Relaxed structures: CoSi2

The outermost plane of Si on both faces of a (111) film of CoSi2 was replaced by Ti, V or Cu. The film has 9 atoms in its cell. They relaxed, at the in-plane lattice that an earlier step gave it.

A (111) film of CoSi2, about 9 Å thick, with Ti for the outermost Si, relaxed in PBEsol (VASP):
9
Lattice="3.7664 0 0 -1.8832 3.2618 0 0 0 20.5429" pbc="T T F"
Ti 0 0 6.338
Co 0 2.175 7.266
Si 1.883 1.087 7.922
Si 0 2.175 9.537
Co 1.883 1.087 10.271
Si 0 0 11.006
Si 1.883 1.087 12.621
Co 0 0 13.277
Ti 0 2.175 14.205

A (111) film of CoSi2, about 9 Å thick, with V for the outermost Si, relaxed in PBEsol (VASP):
9
Lattice="3.7664 0 0 -1.8832 3.2618 0 0 0 20.5429" pbc="T T F"
V 0 0 6.459
Co 0 2.175 7.222
Si 1.883 1.087 7.937
Si 0 2.175 9.52
Co 1.883 1.087 10.271
Si 0 0 11.023
Si 1.883 1.087 12.606
Co 0 0 13.321
V 0 2.175 14.083

A (111) film of CoSi2, about 9 Å thick, with Cu for the outermost Si, relaxed in PBEsol (VASP):
9
Lattice="3.7664 0 0 -1.8832 3.2618 0 0 0 20.5429" pbc="T T F"
Cu 0 0 6.525
Co 0 2.175 7.335
Si 1.883 1.087 7.923
Si 0 2.175 9.547
Co 1.883 1.087 10.271
Si 0 0 10.996
Si 1.883 1.087 12.62
Co 0 0 13.208
Cu 0 2.175 14.018
